Relaxed structures: NbWS2Se2

In a sheet of NbWS2Se2, every Nb atom was replaced by V, Hf or Ta. Each began in the structure of NbWS2Se2, and the atoms and the in-plane lattice relaxed within its symmetry.

A sheet of HfWS2Se2, relaxed in PBEsol (VASP):
6
Lattice="0 -5.901 0 3.3442 0 0 0 0 16.2685" pbc="T T F"
S 1.672 -1.072 6.474
S 0 -3.844 6.567
Hf 0 -0.05 7.987
W 1.672 -2.928 8.062
Se 0 -3.869 9.724
Se 1.672 -1.022 9.78
